Relaxed structures: HfSnS2Se2

Biaxial strain was applied to a sheet of HfSnS2Se2 in its plane. Positive strain is tensile. Only the atoms relaxed in the strained cells.

A sheet of HfSnS2Se2, -1.6% biaxial strain in its plane, relaxed in PBEsol (GPAW):
6
Lattice="3.6045 0 0 0 6.4074 0 0 0 16.2158" pbc="T T F"
Se 1.802 1.064 6.468
S 0 4.223 6.66
Sn 0 0 8.108
Hf 1.802 3.204 8.108
S 0 2.185 9.555
Se 1.802 5.343 9.748

A sheet of HfSnS2Se2, -0.8% biaxial strain in its plane, relaxed in PBEsol (GPAW):
6
Lattice="3.6338 0 0 0 6.4595 0 0 0 16.2158" pbc="T T F"
Se 1.817 1.072 6.481
S 0 4.256 6.674
Sn 0 0 8.108
Hf 1.817 3.23 8.108
S 0 2.204 9.542
Se 1.817 5.388 9.735

A sheet of HfSnS2Se2, +0.8% biaxial strain in its plane, relaxed in PBEsol (GPAW):
6
Lattice="3.6924 0 0 0 6.5637 0 0 0 16.2158" pbc="T T F"
Se 1.846 1.083 6.508
S 0 4.32 6.703
Sn 0 0 8.108
Hf 1.846 3.282 8.108
S 0 2.244 9.513
Se 1.846 5.48 9.708

A sheet of HfSnS2Se2, +1.6% biaxial strain in its plane, relaxed in PBEsol (GPAW):
6
Lattice="3.7217 0 0 0 6.6158 0 0 0 16.2158" pbc="T T F"
Se 1.861 1.088 6.522
S 0 4.352 6.718
Sn 0 0 8.108
Hf 1.861 3.308 8.108
S 0 2.264 9.498
Se 1.861 5.528 9.694
